Crystal record: CaMn2V2O7 (Cmc21)

The starting structure is that of Ca3V2O7 (Cmc21), with the Ca on one of its sites replaced by Mn.

VASP relaxed the atoms and the lattice in PBE+U, with PBE PAW potentials (O, Ca_pv, V_pv, Mn_pv), a 520 eV cutoff, Gaussian smearing of 0.05 eV, U = 3.25 eV on V d, U = 3.9 eV on Mn d and 5×5×4 k-points along the computed cell's own vectors. r2SCAN was run once at that geometry, with no U, from the same starting spins. The spins are collinear and spin–orbit coupling is left out, so no moment has an orbital part. An atom's moment is the part within a sphere round it, so the atoms' moments needn't add up to the cell's. In a test, such moments on V to Ni lay typically 0.2 to 0.4 μB from measured ordered moments. In a test, a search of spin orders like the one below ended with antiparallel spins for three in four known antiferromagnets, and with parallel ones for seven in eight ferromagnets.

Computing times, on virtual CPUs of a shared server
Method | k-points | Work | Runs | Total CPU time
PBE+U (VASP) | 5×5×4 | 1 cell of 24 atoms, relaxed | 6 | 11 h
r2SCAN (VASP) | 5×5×4 | 1 cell of 24 atoms, fixed geometry | 1 | 4.1 h
A total includes any relaxation, mostly from another method's geometry, and further runs for band edges, spin states, other properties or references, whose cells and meshes can differ.

The PBE+U formation energy is against the pure elements, each relaxed by the same method but with no U on V or Mn. It includes the fitted corrections of Wang et al. (2021) that the Materials Project uses: −0.687 eV for each O, −1.700 eV for each V and −1.668 eV for each Mn. In a test on known compounds, such values lay typically 0.05 eV per atom from measured enthalpies, and over 0.18 in one case of ten. It doesn't show whether the crystal is stable against other compounds.

The crystal is orthorhombic (Cmc21). Its 24-atom cell in JSON:
{"lattice_angstrom": [[9.0358, -2.69, 0.0], [9.0358, 2.69, 0.0], [0.0, 0.0, 5.5453]], "species": ["O", "O", "O", "O", "O", "O", "O", "O", "O", "O", "O", "O", "O", "O", "Ca", "Ca", "V", "V", "V", "V", "Mn", "Mn", "Mn", "Mn"], "fractional": [[0.0522, 0.357, 0.293], [0.9478, 0.643, 0.793], [0.357, 0.0522, 0.793], [0.643, 0.9478, 0.293], [0.6827, 0.5652, 0.9446], [0.3173, 0.4348, 0.4446], [0.5652, 0.6827, 0.4446], [0.4348, 0.3173, 0.9446], [0.1346, 0.0344, 0.0483], [0.8654, 0.9656, 0.5483], [0.6688, 0.3312, 0.23], [0.3312, 0.6688, 0.73], [0.9656, 0.8654, 0.0483], [0.0344, 0.1346, 0.5483], [0.2361, 0.7639, 0.3043], [0.7639, 0.2361, 0.8043], [0.645, 0.1437, 0.2462], [0.355, 0.8563, 0.7462], [0.1437, 0.645, 0.7462], [0.8563, 0.355, 0.2462], [0.4253, 0.9544, 0.1907], [0.5747, 0.0456, 0.6907], [0.0456, 0.5747, 0.1907], [0.9544, 0.4253, 0.6907]]}

Spin moments in μB, in the same order of atoms:
PBE+U: 0.06 −0.06 0.06 −0.06 0.03 −0.03 0.03 −0.03 0.01 −0.01 0.00 0.00 −0.01 0.01 0.00 0.00 1.02 −1.02 1.02 −1.02 4.57 −4.57 −4.57 4.57
r2SCAN: 0.07 −0.07 0.07 −0.07 0.04 −0.04 0.04 −0.04 0.02 −0.02 0.00 0.00 −0.02 0.02 0.00 0.00 1.01 −1.01 1.01 −1.01 4.44 −4.44 −4.44 4.44

Net spin moment of the 24-atom cell: PBE+U gives 0.00 μB, r2SCAN gives 0.00 μB
Formation energy: PBE+U gives −2.506 eV/atom
Volume: PBE+U gives 11.23 Å³ per atom

In PBE+U the state given has antiparallel spins that cancel, and a gap at the computed k-points. Its spins started with sizes of 3 μB on V and 5 μB on Mn. The crystal was first relaxed from a start with parallel spins, and two other patterns of signs were then tried at that geometry. The lower lay 6 meV per atom of Mn or V below the first state, so it was relaxed in its turn and is the one given. The first had parallel spins, with a net moment of 24.00 μB for this cell. So small a difference leaves the true order open. The relaxation kept the symmetry of the atoms and their starting spins. Any distortions of under 0.02 Å were then averaged out.